Relaxed structures: Au5Sn

A uniaxial stress strained Au5Sn along [11-20]. Positive strain is tensile. The atoms and the rest of the lattice relaxed, so that the only stress is the imposed one.

Au5Sn (R32), -2% uniaxial strain along [11-20], relaxed in PBE (VASP):
{"group": "C2", "cell": {"a": 9.113, "b": 5.088, "c": 5.743, "beta": 121.87}, "sites": [["Au", "2b", 0, 0.8293, 0.5], ["Au", "4c", 0.1626, 0.3375, 0.4987], ["Au", "4c", 0.1706, 0.4996, 0.0121], ["Sn", "2a", 0, 0.9965, 0]]}

Au5Sn (R32), -1% uniaxial strain along [11-20], relaxed in PBE (VASP):
{"group": "C2", "cell": {"a": 9.052, "b": 5.14, "c": 5.725, "beta": 121.77}, "sites": [["Au", "2b", 0, 0.8278, 0.5], ["Au", "4c", 0.1628, 0.337, 0.4992], ["Au", "4c", 0.1707, 0.5, 0.0122], ["Sn", "2a", 0, 0.9982, 0]]}

Au5Sn (R32), +1% uniaxial strain along [11-20], relaxed in PBE (VASP):
{"group": "C2", "cell": {"a": 8.935, "b": 5.244, "c": 5.693, "beta": 121.61}, "sites": [["Au", "2b", 0, 0.8249, 0.5], ["Au", "4c", 0.1636, 0.3365, 0.5008], ["Au", "4c", 0.1709, 0.5, 0.0125], ["Sn", "2a", 0, 0.002, 0]]}

Au5Sn (R32), +2% uniaxial strain along [11-20], relaxed in PBE (VASP):
{"group": "C2", "cell": {"a": 8.885, "b": 5.295, "c": 5.676, "beta": 121.55}, "sites": [["Au", "2b", 0, 0.8228, 0.5], ["Au", "4c", 0.164, 0.3361, 0.5015], ["Au", "4c", 0.1711, 0.5004, 0.0128], ["Sn", "2a", 0, 0.0043, 0]]}

Au5Sn (R32), +2% uniaxial strain along [11-20], other dimensions held, relaxed in PBE (VASP):
{"group": "C2", "cell": {"a": 8.992, "b": 5.295, "c": 5.708, "beta": 121.68}, "sites": [["Au", "2b", 0, 0.8233, 0.5], ["Au", "4c", 0.1634, 0.3374, 0.5013], ["Au", "4c", 0.1714, 0.4997, 0.0141], ["Sn", "2a", 0, 0.0025, 0]]}
